Relaxed structures: Sr2Mg2Sb3

One point defect at a time was put into Sr2Mg2Sb3: Mg vacancy (site 2 of 2); Sr vacancy (11-fold site); Sb vacancy (3-fold site). The perfect cell has 28 atoms. Its lattice was held, and the atoms relaxed.

Sr2Mg2Sb3 (P-1), relaxed in r2SCAN:
{"group": "P-1", "cell": {"a": 4.735, "b": 9.061, "c": 10.975, "alpha": 92.2, "beta": 102.46, "gamma": 105.14}, "sites": [["Mg", "2i", 0.0708, 0.9852, 0.1564], ["Mg", "2i", 0.2748, 0.7336, 0.8161], ["Sb", "2i", 0.0464, 0.4645, 0.6278], ["Sb", "2i", 0.1519, 0.2708, 0.0328], ["Sb", "2i", 0.3465, 0.0023, 0.6906], ["Sr", "2i", 0.349, 0.2389, 0.4591], ["Sr", "2i", 0.4006, 0.6339, 0.1675]]}

Sr2Mg2Sb3 (P-1), relaxed in PBEsol:
{"group": "P-1", "cell": {"a": 4.707, "b": 8.925, "c": 10.826, "alpha": 91.61, "beta": 102.55, "gamma": 105.28}, "sites": [["Mg", "2i", 0.0712, 0.9845, 0.1581], ["Mg", "2i", 0.2734, 0.7302, 0.8165], ["Sb", "2i", 0.0435, 0.4587, 0.6279], ["Sb", "2i", 0.1527, 0.2743, 0.031], ["Sb", "2i", 0.3444, 0.0026, 0.686], ["Sr", "2i", 0.3485, 0.2423, 0.4547], ["Sr", "2i", 0.4017, 0.6349, 0.1685]]}

A neutral Mg vacancy (site 2 of 2) in Sr2Mg2Sb3 (P-1), 28-atom cell, relaxed in r2SCAN:
27
Lattice="8.7466 -2.3677 0.0153 0.0001 -9.4702 -0.0003 -1.0584 2.3673 -10.664" pbc="T T T"
Sb 5.345 0.023 -10.284
Sb 5.37 -4.771 -10.247
Mg -0.827 -7.026 -9.026
Mg -0.786 -2.452 -9.001
Sr 2.365 -4.766 -8.882
Sr 2.349 0.035 -8.901
Mg 5.618 -2.362 -8.795
Sb -0.667 0.004 -7.404
Sb -0.614 -4.762 -7.344
Sb 3.461 -2.355 -6.68
Sb 3.613 -7.095 -6.646
Sr 6.109 -4.771 -5.88
Sr 6.125 -9.438 -5.846
Sr 1.557 0.014 -4.884
Sr 1.606 -4.734 -4.84
Sb 4.289 -2.365 -3.97
Sb 4.178 -7.117 -3.909
Sb 8.341 -9.458 -3.278
Sb 8.373 -4.738 -3.326
Mg 2.103 -2.366 -1.967
Mg 2.035 -7.101 -1.898
Sr 5.38 -9.463 -1.675
Sr 5.395 -4.75 -1.729
Mg 8.401 -7.076 -1.621
Mg 8.38 -2.39 -1.644
Sb 2.293 -9.477 -0.365
Sb 2.325 -4.728 -0.349

A neutral Mg vacancy (site 2 of 2) in Sr2Mg2Sb3 (P-1), 28-atom cell, relaxed in PBEsol:
27
Lattice="8.6094 -2.3538 -0.0268 0.0005 -9.4134 -0.0003 -0.9908 2.3531 -10.5203" pbc="T T T"
Sb 5.28 0.06 -10.167
Sb 5.309 -4.781 -10.124
Mg -0.754 -6.99 -8.886
Mg -0.71 -2.43 -8.854
Sr 2.353 -4.739 -8.763
Sr 2.34 0.035 -8.781
Mg 5.537 -2.348 -8.714
Sb -0.616 0.005 -7.253
Sb -0.572 -4.734 -7.201
Sb 3.576 -7.053 -6.616
Sb 3.386 -2.346 -6.615
Sr 6.001 -4.74 -5.875
Sr 6.012 -9.383 -5.846
Sr 1.602 0.022 -4.783
Sr 1.643 -4.714 -4.748
Sb 4.181 -7.064 -3.882
Sb 4.297 -2.355 -3.934
Sb 8.245 -4.713 -3.369
Sb 8.21 -9.399 -3.327
Mg 2.109 -2.355 -1.955
Mg 2.035 -7.055 -1.891
Sr 5.296 -9.403 -1.71
Mg 8.262 -7.037 -1.653
Sr 5.325 -4.724 -1.732
Mg 8.237 -2.374 -1.682
Sb 2.282 -9.42 -0.359
Sb 2.322 -4.701 -0.333

A neutral Sr vacancy (11-fold site) in Sr2Mg2Sb3 (P-1), 28-atom cell, relaxed in r2SCAN:
27
Lattice="8.7466 -2.3677 0.0153 0.0001 -9.4702 -0.0003 -1.0584 2.3673 -10.664" pbc="T T T"
Sb 5.36 -4.725 -10.284
Sb 5.372 -0.011 -10.279
Mg -0.712 -7.088 -9.032
Sr 2.332 -4.735 -8.899
Mg -0.772 -2.371 -8.881
Sr 2.328 0.002 -8.937
Mg 5.616 -7.068 -8.621
Mg 5.6 -2.4 -8.627
Sb -0.632 -4.781 -7.382
Sb -0.643 0.056 -7.414
Sb 3.408 -2.298 -6.653
Sb 3.412 -7.165 -6.645
Sr 6.171 -9.467 -5.784
Sr 1.561 -4.724 -4.886
Sr 1.44 -0.019 -4.893
Sb 4.221 -7.196 -3.992
Sb 4.225 -2.291 -3.996
Sb 8.363 -4.752 -3.318
Sb 8.37 -9.459 -3.247
Mg 2.104 -7.101 -1.955
Mg 2.082 -2.37 -1.968
Sr 5.39 -4.732 -1.86
Sr 5.399 -9.479 -1.73
Mg 8.45 -7.067 -1.623
Mg 8.443 -2.408 -1.644
Sb 2.363 -9.467 -0.381
Sb 2.335 -4.74 -0.348

A neutral Sr vacancy (11-fold site) in Sr2Mg2Sb3 (P-1), 28-atom cell, relaxed in PBEsol:
27
Lattice="8.6094 -2.3538 -0.0268 0.0005 -9.4134 -0.0003 -0.9908 2.3531 -10.5203" pbc="T T T"
Sb 5.295 -4.697 -10.223
Sb 5.31 -0.012 -10.186
Mg -0.659 -7.053 -8.865
Sr 2.337 -4.708 -8.781
Sr 2.332 0.001 -8.802
Mg -0.717 -2.357 -8.742
Mg 5.533 -7.012 -8.539
Mg 5.515 -2.402 -8.535
Sb -0.587 -4.745 -7.208
Sb -0.6 0.038 -7.227
Sb 3.329 -7.107 -6.594
Sb 3.313 -2.303 -6.597
Sr 6.023 -9.412 -5.777
Sr 1.65 -4.705 -4.785
Sr 1.556 0.001 -4.786
Sb 4.244 -7.101 -3.953
Sb 4.243 -2.328 -3.961
Sb 8.228 -4.711 -3.421
Sb 8.247 -9.401 -3.312
Mg 2.079 -2.354 -1.965
Mg 2.115 -7.062 -1.938
Sr 5.313 -4.701 -1.857
Sr 5.309 -9.427 -1.768
Mg 8.313 -7.015 -1.698
Mg 8.305 -2.393 -1.7
Sb 2.342 -9.419 -0.355
Sb 2.317 -4.707 -0.331

A neutral Sb vacancy (3-fold site) in Sr2Mg2Sb3 (P-1), 28-atom cell, spin-polarized, relaxed in r2SCAN:
27
Lattice="8.7466 -2.3677 0.0153 0.0001 -9.4702 -0.0003 -1.0584 2.3673 -10.664" pbc="T T T"
Sb 5.413 -4.696 -10.285
Sb 5.417 -0.038 -10.326
Mg -0.722 -7.128 -8.923
Sr 2.327 -4.767 -8.914
Mg -0.733 -2.35 -8.926
Sr 2.337 0.022 -8.91
Mg 5.597 -7.118 -8.761
Mg 5.612 -2.352 -8.66
Sb -0.689 -4.723 -7.312
Sb -0.694 -0.022 -7.239
Sb 3.461 -7.11 -6.884
Sb 3.401 -2.373 -6.715
Sr 5.862 -4.797 -5.892
Sr 6.031 -9.414 -5.739
Sr 1.751 -4.892 -4.935
Sr 1.794 0.162 -4.915
Sb 4.137 -2.377 -3.929
Sb 4.346 -7.075 -3.789
Sb 8.415 -9.466 -3.304
Mg 1.815 -2.384 -2.049
Mg 2.183 -7.096 -1.905
Sr 5.359 -9.459 -1.745
Sr 5.273 -4.733 -1.711
Mg 8.467 -7.126 -1.637
Mg 8.492 -2.32 -1.638
Sb 2.296 -9.523 -0.375
Sb 2.298 -4.696 -0.333

A neutral Sb vacancy (3-fold site) in Sr2Mg2Sb3 (P-1), 28-atom cell, spin-polarized, relaxed in PBEsol:
27
Lattice="8.6094 -2.3538 -0.0268 0.0005 -9.4134 -0.0003 -0.9908 2.3531 -10.5203" pbc="T T T"
Sb 5.333 -4.674 -10.195
Sb 5.359 -0.033 -10.216
Mg -0.646 -7.081 -8.786
Sr 2.328 -4.729 -8.795
Mg -0.676 -2.341 -8.805
Sr 2.349 0.016 -8.787
Mg 5.528 -7.068 -8.663
Mg 5.543 -2.346 -8.579
Sb -0.632 -4.691 -7.167
Sb -0.628 -0.026 -7.108
Sb 3.399 -7.059 -6.759
Sb 3.339 -2.361 -6.649
Sr 5.828 -4.744 -5.85
Sr 5.943 -9.379 -5.748
Sr 1.759 -4.84 -4.832
Sr 1.798 0.133 -4.813
Sb 4.13 -2.363 -3.886
Sb 4.351 -7.037 -3.801
Sb 8.287 -9.414 -3.357
Mg 1.802 -2.366 -2.033
Mg 2.178 -7.057 -1.897
Sr 5.293 -9.417 -1.765
Mg 8.302 -7.066 -1.707
Sr 5.194 -4.694 -1.73
Mg 8.349 -2.318 -1.687
Sb 2.3 -9.468 -0.374
Sb 2.28 -4.665 -0.346
